Crystal record: La2Fe17 (R-3m)

This crystal was built from Y2Fe17 (R-3m) by replacing Y by La.

How was it computed?
Our DFT code relaxed the cell in PBEsol, with our DFT code's soft PAW datasets, plane waves to 420 eV, Gaussian smearing of 0.1 eV. That geometry also served for the hybrid HSE06 (our DFT code). A copy was also relaxed with the machine-learned potential MACE-MPA-0.

Computing times, on virtual CPUs of a shared AMD EPYC server
Method | k-points | One run
PBEsol (our DFT code) | 5×5×5 | 2.4 min on 1 CPU
r2SCAN (VASP) | 5×5×5 | not given
HSE06 (our DFT code) | 5×5×5 | 1.6 min on 16 CPUs
MACE-MPA-0 | n/a | under 1 s on 1 CPU
One run is the wall time to compute the 19-atom cell from scratch, at fixed geometry with those k-points, plus any analysis of its bands, orbitals and charges, which differs between methods.

HSE06 tends to make a metal's bands too wide and its moments too large, so a GGA is often nearer to measurement. The spins were started parallel, and another order may lie lower.

Where are the atoms?
The crystal is trigonal (R-3m). Its primitive cell in fractional coordinates:
a, b, c = 6.303, 6.303, 6.303 Å; α, β, γ = 83.02°, 83.02°, 83.02°
Fe 0.0947 0.0947 0.0947
Fe 0.9053 0.9053 0.9053
Fe 0 0 0.5
Fe 0.5 0 0
Fe 0 0.5 0
Fe 0.2849 0.7151 0
Fe 0.7151 0.2849 0
Fe 0 0.2849 0.7151
Fe 0 0.7151 0.2849
Fe 0.7151 0 0.2849
Fe 0.2849 0 0.7151
Fe 0.3377 0.8445 0.3377
Fe 0.6623 0.1555 0.6623
Fe 0.3377 0.3377 0.8445
Fe 0.6623 0.6623 0.1555
Fe 0.8445 0.3377 0.3377
Fe 0.1555 0.6623 0.6623
La 0.3426 0.3426 0.3426
La 0.6574 0.6574 0.6574

What does the calculation predict?
Method | Formation energy (eV/atom) | Spin moment per atom (μB) | Volume per atom (Å³) | Bulk modulus (GPa)
PBEsol | 0.091 | 1.60 | 12.91 | n/a
HSE06 | n/a | 2.36 | n/a | n/a
MACE-MPA-0 | 0.065 | n/a | 14.26 | 116

It has no band gap in PBEsol, and the states at the Fermi level are mainly Fe d. It has none in HSE06 either.

What is known of its stability?
At 0 K, MACE-MPA-0 finds no imaginary vibration at the zone centre. In PBEsol it is unstable against its elements.